Computed properties of Zr2CuAs2 (P63/mmc)

Zr2CuAs2 was built from Zr2NiAs2 (P63/mmc) by replacing Ni by Cu.

How was it computed?
Structure relaxed by r2SCAN in our DFT code. Relaxed separately: the hybrid HSE06 (our DFT code), PBEsol (our DFT code) and the machine-learned potential PET-OMat-S.

Computing times, on virtual CPUs of a shared AMD EPYC server
Method | k-points | One run
r2SCAN (our DFT code) | 9×9×3 | 45 s on 1 CPU
PBEsol (our DFT code) | 9×9×3 | 22 s on 1 CPU
MS-PBEl (VASP) | 9×9×3 | not given
r2SCAN (our DFT code, second run) | 9×9×3 | 65 s on 1 CPU
HSE06 (our DFT code) | 9×9×3 | 36 s on 8 CPUs
PET-OMat-S | n/a | under 1 s on 1 CPU
One run is the wall time to compute the 10-atom cell from scratch, at fixed geometry with those k-points, plus any analysis of its bands, orbitals and charges, which differs between methods.

HSE06 tends to make a metal's bands too wide and its moments too large, so a GGA is often nearer to measurement. The density of states is a broadened average over interpolated bands, and can be 20% or more from the value at the Fermi level itself.

Where are the atoms?
Hexagonal, P63/mmc (No. 194), with a = 3.959 Å, c = 13.246 Å
Cu 2b (0, 0, 1/4)
As 2a (0, 0, 0), 2c (1/3, 2/3, 1/4)
Zr 4f (2/3, 1/3, 0.1083)

What does the calculation predict?
Property | r2SCAN | HSE06 | PBEsol | PET-OMat-S
Formation energy (eV/atom) | −0.921 | −0.938 | −0.866 | −0.792
Volume per atom (Å³) | 17.98 | 17.81 | 17.48 | 18.22
Bulk modulus (GPa) | 132 | 131 | 137 | 120
Density of states at E_F (states/eV per atom) | 0.52 | 0.37 | 0.51 | n/a
Shear modulus (GPa) | 56 | 59 | 58 | 51
Debye temperature from elasticity (K) | 351 | 360 | 356 | 337
Highest phonon at Γ (cm⁻¹) | n/a | 289 | 302 | 290

It has no band gap in r2SCAN, and the states at the Fermi level are mainly Zr d. It has none in HSE06 either.

What is known of its stability?
At 0 K, PBEsol finds no imaginary vibration at the zone centre.